PtCo3GeSi3 (Pm)

This crystal was modelled from PtNi3GeSi3 (Pm; itself made from NiSi by substitution) by replacing Ni by Co.

The geometry is from PBE (420 eV cutoff) under symmetry constraints. Values from the machine-learned potential PET-OMat-S follow a separate relaxation.

Computing times, on virtual CPUs of a shared Intel Xeon (Granite Rapids) server
Method | k-points | One run
PBE | 7×10×6 | 2.4 min on 2 CPUs
r2SCAN | 7×10×6 | 6.4 min on 1 CPU
PET-OMat-S | n/a | under 1 s on 1 CPU
One run is the wall time to compute the 8-atom cell from scratch, at fixed geometry with those k-points, plus any analysis of its bands, orbitals and charges, which differs between methods.

The density of states is a broadened average over interpolated bands, and can be 20% or more from the value at the Fermi level itself. The properties listed below are for a state with no moment on Co.

Property | Method and value
Formation energy (eV/atom) | PBE gives −0.494, PET-OMat-S gives −0.485
Volume per atom (Å³) | PBE gives 13.01, PET-OMat-S gives 13.05
Bulk modulus (GPa) | PET-OMat-S gives 175
Density of states at E_F (states/eV per atom) | PBE gives 0.32

It has no band gap in PBE, and the states at the Fermi level are mainly Co d.

At 0 K, PET-OMat-S finds no imaginary vibration in a supercell of 32 atoms.

The crystal is monoclinic (Pm). Its primitive cell in POSCAR format:
PtCo3GeSi3
1.0
5.2975 0 -0.0155
0 3.2632 0
-0.0166 0 6.0219
Si Co Ge Pt
3 3 1 1
Direct
0.8228 0.5 0.5837
0.1678 0 0.4384
0.7016 0 0.058
0.5087 0 0.6984
0.0002 0 0.7941
0.995 0.5 0.2045
0.3046 0.5 0.9153
0.4992 0.5 0.3077